Tetragonal Sr2HfSnS6 from first principles

Sr2HfSnS6 was derived from Sr2HfSnO6 (P4mm; itself made from Sr2ZrTiO6 by substitution) by replacing O by S.

We optimised the atoms and lattice with plane-wave r2SCAN in VASP, keeping the symmetry. For comparison we relaxed it with PBEsol (VASP) and the machine-learned potential SevenNet-0.

Computing times, on virtual CPUs of a shared Intel Xeon server
Method | k-points | One run
r2SCAN (VASP) | 6×6×3 | 5.4 min on 2 CPUs
PBEsol (VASP) | 6×6×3 | 4.1 min on 1 CPU
TASK (VASP) | 6×6×3 | 33 min on 1 CPU
SCAN (VASP) | 6×6×3 | 9.1 min on 1 CPU
HSE06 (VASP) | 8×8×4 | 58 min on 16 CPUs
SevenNet-0 | n/a | under 1 s on 1 CPU
One run is the wall time to compute the 10-atom cell from scratch, at fixed geometry with those k-points, plus any analysis of its bands, orbitals and charges, which differs between methods. HSE06 (VASP) takes its exact exchange from every second k-point along each axis.

The cell's proportions changed by 24% as it relaxed. A machine-learned potential finds that this structure, once disturbed, distorts and gains at least 59 meV per atom. The formation energy's elemental references include the S8 molecule. The density of states is a broadened average over interpolated bands, and can be 20% or more from the value at the Fermi level itself.

{"space_group": "P4mm (No. 99)", "abc_angstrom": [4.734, 4.734, 11.945], "angles": [90, 90, 90], "sites": [["S", "2c", 0, 0.5, 0.27], ["S", "2c", 0, 0.5, 0.7845], ["S", "1a", 0, 0, 0.0142], ["S", "1a", 0, 0, 0.5074], ["Sr", "1b", 0.5, 0.5, 0.9413], ["Sr", "1b", 0.5, 0.5, 0.4254], ["Sn", "1a", 0, 0, 0.7058], ["Hf", "1a", 0, 0, 0.2089]]}

Property | Method and value
Formation energy (eV/atom) | r2SCAN gives −1.539, PBEsol gives −1.341, SevenNet-0 gives −1.331
Volume per atom (Å³) | r2SCAN gives 26.77, PBEsol gives 25.79, SevenNet-0 gives 27.05
Density of states at E_F (states/eV per atom) | r2SCAN gives 0.11, PBEsol gives 0.11

It has no band gap in r2SCAN, and the states at the Fermi level are mainly S p. It has none in HSE06 either.

At 0 K, SevenNet-0 finds a vibration that is very soft or unstable.